Monoclinic WMoSSe3 from first principles

The starting structure is that of WSe2 (P6_3/mmc), with 1/4 of the Se replaced by S and 1/2 of the W replaced by Mo in one ordered arrangement.

We optimised the atoms and lattice with plane-wave HSE06+D3 in VASP, keeping the symmetry. For comparison we relaxed it with r2SCAN+D3(BJ) (our DFT code) and the machine-learned potential MACE-MPA-0+D3(BJ).

Computing times, on virtual CPUs of a shared AMD EPYC server
Method | k-points | One run
HSE06+D3 (VASP) | 2×4×1 | not given
r2SCAN+D3(BJ) (our DFT code) | 5×8×2 | 93 s on 1 CPU
r2SCAN+rVV10 (VASP) | 5×8×2 | not given
MS1 (VASP) | 5×8×2 | not given
HISS (our DFT code) | 4×6×2 | 1.9 min on 2 CPUs
MACE-MPA-0+D3(BJ) | n/a | under 1 s on 1 CPU
One run is the wall time to compute the 12-atom cell from scratch, at fixed geometry with those k-points, plus any analysis of its bands, orbitals and charges, which differs between methods. Semilocal runs correct the energies, forces and stresses of HSE06+D3 (VASP) and HISS (our DFT code) for a coarse k-mesh, and a single run's time leaves them out.

Spin-orbit coupling is left out of the properties listed below, though the crystal holds W. The formation energy's elemental references include the S8 molecule. HSE06+D3 (VASP): In tests on layered crystals, this functional mostly had a layer's own lattice within 1%, but put the layers 2 to 3% too far apart. The HSE06+D3 k-mesh is coarse, which can put its gap about 0.1 eV off.

data_WMoSSe3
_symmetry_space_group_name_H-M 'P2/m'
_symmetry_Int_Tables_number 10
_cell_length_a 5.595
_cell_length_b 3.232
_cell_length_c 12.988
_cell_angle_alpha 90
_cell_angle_beta 90.44
_cell_angle_gamma 90
loop_
_atom_site_label
_atom_site_fract_x
_atom_site_fract_y
_atom_site_fract_z
S1 0.3269 0 0.1301
Se1 0.8261 0.5 0.1174
Se2 0.1685 0.5 0.6261
Se3 0.3313 0 0.3761
Mo1 0.6606 0 0.2462
W1 0.1643 0.5 0.246

At 0 K, rVV10 in our DFT code finds no imaginary vibration at the zone centre.

Property | HSE06+D3 | r2SCAN+D3(BJ) | MACE-MPA-0+D3(BJ)
Band gap (eV) | 1.42 | 0.92 | n/a
Formation energy (eV/atom) | n/a | −0.773 | −0.719
Volume per atom (Å³) | 19.57 | 19.86 | 19.92
Bulk modulus (GPa) | n/a | n/a | 49
Harmonic-mean hole mass (m_e) | n/a | 0.89 | n/a

In HSE06+D3 the gap is indirect; the valence edge is mainly Mo d and W d.